Ta2CS (Amm2)

The starting structure is that of TaN (P-62m), with N replaced by equal parts of C and S in one ordered arrangement.

VASP relaxed the cell in PBEsol, with PBE PAW potentials (C, S, Ta_pv), a 520 eV cutoff, Gaussian smearing of 0.1 eV. A copy was also relaxed with the machine-learned potential MACE-MPA-0.

Computing times, on virtual CPUs of a shared server
Method | k-points | One run
PBEsol (VASP) | 5×6×6 | 2.7 min on 2 CPUs
MACE-MPA-0 | n/a | under 1 s on 1 CPU
One run is the wall time to compute the 12-atom cell from scratch, at fixed geometry with those k-points, plus any analysis of its bands, orbitals and charges, which differs between methods.

A machine-learned potential finds that this structure, once disturbed, distorts and gains at least 16 meV per atom. The density of states is a broadened average over interpolated bands, and can be 20% or more from the value at the Fermi level itself. The formation energy's elemental references include diamond-cubic C and the S8 molecule. A review of the runs doubts the density of states, as the average over energy may be far from the value at the Fermi level itself, and can even change the other way.

{"space_group": "Amm2 (No. 38)", "abc_angstrom": [6.128, 9.443, 5.893], "angles": [90, 90, 90], "sites": [["C", "2a", 0, 0, 0.4312], ["C", "4e", 0.5, 0.3038, 0.2816], ["S", "4d", 0, 0.3229, 0.3164], ["S", "2b", 0.5, 0, 0.3382], ["Ta", "2a", 0, 0, 0.0887], ["Ta", "8f", 0.2622, 0.3262, 0.0007], ["Ta", "2b", 0.5, 0, 0.9429]]}

Property | PBEsol | MACE-MPA-0
Formation energy (eV/atom) | −0.326 | −0.287
Volume per atom (Å³) | 14.21 | 14.30
Density of states within 0.4 eV of E_F (states/eV per atom) | 0.34 | n/a

It has no band gap in PBEsol, and the states at the Fermi level are mainly Ta d.

At 0 K, MACE-MPA-0 finds it unstable, with imaginary vibration at the zone centre (down to 82i cm⁻¹).